Relaxed structures: HgS

In HgS, one S atom in 16 was replaced by Se, Br or Te. All runs used one cell of 32 atoms, in which the atoms and the lattice relaxed.

Se substituting for S in HgS (F-43m), 1 in 16, relaxed in PBEsol (VASP):
{"group": "I-43m", "cell": {"a": 11.808}, "sites": [["Hg", "8c", 0.1293, 0.1293, 0.1293], ["Hg", "24g", 0.124, 0.124, 0.6259], ["S", "6b", 0, 0, 0.5], ["S", "24g", 0, 0.2514, 0.7486], ["Se", "2a", 0, 0, 0]]}

Br substituting for S in HgS (F-43m), 1 in 16, relaxed in PBEsol (VASP):
{"group": "I-43m", "cell": {"a": 11.872}, "sites": [["Br", "2a", 0, 0, 0], ["Hg", "8c", 0.1425, 0.1425, 0.1425], ["Hg", "24g", 0.1236, 0.1236, 0.6238], ["S", "6b", 0, 0, 0.5], ["S", "24g", 0.0021, 0.2516, 0.7484]]}

Te substituting for S in HgS (F-43m), 1 in 16, relaxed in PBEsol (VASP):
{"group": "I-43m", "cell": {"a": 11.854}, "sites": [["Hg", "8c", 0.1348, 0.1348, 0.1348], ["Hg", "24g", 0.1224, 0.1224, 0.6275], ["S", "6b", 0, 0, 0.5], ["S", "24g", 0.0004, 0.2536, 0.2536], ["Te", "2a", 0, 0, 0]]}
